Relaxed structures: HfZrTiN3

In HfZrTiN3, one N atom in 15 (site 3 of 3) was replaced by C or S. All runs used one cell of 30 atoms, in which the atoms and the lattice relaxed.

C substituting for N (site 3 of 3) in HfZrTiN3 (C2), 1 in 15, relaxed in r2SCAN (VASP):
30
Lattice="-4.743 -2.2348 -4.7426 -4.743 -2.2348 4.7426 -6.329 4.4801 0" pbc="T T T"
N -7.92 0.014 -4.735
Ti -6.351 -0.016 -3.176
N -6.324 -2.234 -3.096
Ti -9.489 0.006 -3.15
N -9.49 2.231 -3.114
Hf -7.915 -2.247 -1.602
Hf -4.734 -2.221 -1.602
N -11.078 0.023 -1.639
N -7.9 -0.01 -1.639
N -4.761 0.006 -1.644
Hf -7.895 2.243 -1.598
N -9.481 -2.221 0.008
N -6.324 -2.234 -0.019
Zr -12.642 0.014 0.037
Zr -9.489 0.006 0.013
Zr -6.336 -0.001 0.037
Zr -3.138 -0.001 0.002
Zr -0.025 0.003 0.002
N -9.497 2.234 0.008
N -6.315 2.234 0.008
Ti -7.85 -2.24 1.615
Ti -4.799 -2.227 1.615
N -11.06 -0.002 1.627
N -7.918 0.014 1.627
N -4.745 0.016 1.629
Ti -7.884 2.263 1.566
C -6.324 -2.234 3.094
Hf -9.489 0.006 3.142
Hf -6.34 0.004 3.145
N -9.474 2.242 3.099

C substituting for N (site 3 of 3) in HfZrTiN3 (C2), 1 in 15, relaxed in PBEsol (Quantum ESPRESSO):
30
Lattice="-4.7099 -2.2209 -4.708 -4.7099 -2.2209 4.708 -6.2853 4.4535 0" pbc="T T T"
N -7.862 0.012 -4.681
Ti -6.304 -0.008 -3.151
N -6.28 -2.22 -3.09
Ti -9.423 0.007 -3.131
N -9.423 2.222 -3.1
Hf -7.858 -2.229 -1.584
Hf -4.703 -2.21 -1.584
N -11 0.023 -1.635
N -7.846 -0.009 -1.635
N -4.724 0.005 -1.64
Hf -7.842 2.225 -1.582
N -9.419 -2.21 0.026
N -6.28 -2.22 0.004
Zr -12.557 0.013 0.029
Zr -9.423 0.007 0.01
Zr -6.289 0.001 0.029
Zr -3.124 0 0.003
Zr -0.017 0.003 0.003
N -9.427 2.224 0.026
N -6.274 2.223 0.027
Ti -7.805 -2.223 1.594
Ti -4.756 -2.217 1.594
N -10.985 0.001 1.604
N -7.862 0.013 1.604
N -4.713 0.012 1.608
Ti -7.832 2.243 1.557
C -6.28 -2.22 3.067
Hf -9.423 0.007 3.126
Hf -6.294 0.01 3.126
N -9.412 2.229 3.068

S substituting for N (site 3 of 3) in HfZrTiN3 (C2), 1 in 15, relaxed in r2SCAN (VASP):
30
Lattice="-4.7777 -2.261 -4.7986 -4.7777 -2.261 4.7986 -6.3685 4.5182 0" pbc="T T T"
N -7.986 0.019 -4.78
Zr -11.087 2.25 -4.678
Ti -9.554 -0.002 -3.251
Ti -6.301 -0.014 -3.233
N -6.37 -2.261 -3.119
N -9.523 2.239 -3.113
N -7.96 -0.065 -1.656
N -11.148 0.061 -1.656
Hf -7.974 -2.259 -1.619
N -4.8 0.003 -1.63
Hf -7.956 2.055 -1.584
Hf -11.134 2.255 -1.619
N -9.602 -2.254 -0.056
N -9.506 2.25 -0.056
N -6.37 -2.261 -0.011
N -6.345 2.237 0.018
Zr -12.756 0.031 0.06
Zr -9.554 -0.002 0.068
Zr -6.353 -0.035 0.06
Zr -3.244 0.006 0.12
Ti -8.213 -2.269 1.489
Ti -10.896 2.265 1.489
Ti -8.03 2.27 1.566
N -11.149 -0.019 1.668
N -7.96 0.014 1.668
N -4.808 0.017 1.685
S -6.37 -2.261 3.019
Hf -9.554 -0.002 3.173
Hf -6.375 0.201 3.214
N -9.531 2.253 3.169

S substituting for N (site 3 of 3) in HfZrTiN3 (C2), 1 in 15, relaxed in PBEsol (Quantum ESPRESSO):
30
Lattice="-4.7472 -2.2491 -4.7547 -4.7472 -2.2491 4.7547 -6.3267 4.4919 0" pbc="T T T"
N -7.933 0.016 -4.716
Zr -11.019 2.231 -4.645
Ti -9.493 -0.004 -3.207
Ti -6.288 -0.012 -3.197
N -6.329 -2.25 -3.104
N -9.465 2.231 -3.098
Hf -7.921 -2.252 -1.596
N -7.908 -0.068 -1.649
N -4.767 0.002 -1.631
N -11.077 0.06 -1.649
Hf -7.902 2.055 -1.564
Hf -11.064 2.245 -1.596
N -9.544 -2.248 -0.027
N -6.329 -2.25 0.017
Zr -12.67 0.025 0.05
Zr -9.493 -0.004 0.048
Zr -6.316 -0.032 0.05
N -9.441 2.24 -0.027
N -6.305 2.226 0.039
Zr -3.219 0.011 0.109
Ti -8.147 -2.249 1.473
Ti -10.838 2.241 1.473
N -11.072 -0.015 1.637
N -7.914 0.008 1.637
Ti -7.95 2.253 1.558
N -4.773 0.011 1.656
S -6.329 -2.25 2.982
N -9.471 2.239 3.124
Hf -9.493 -0.004 3.155
Hf -6.336 0.187 3.191
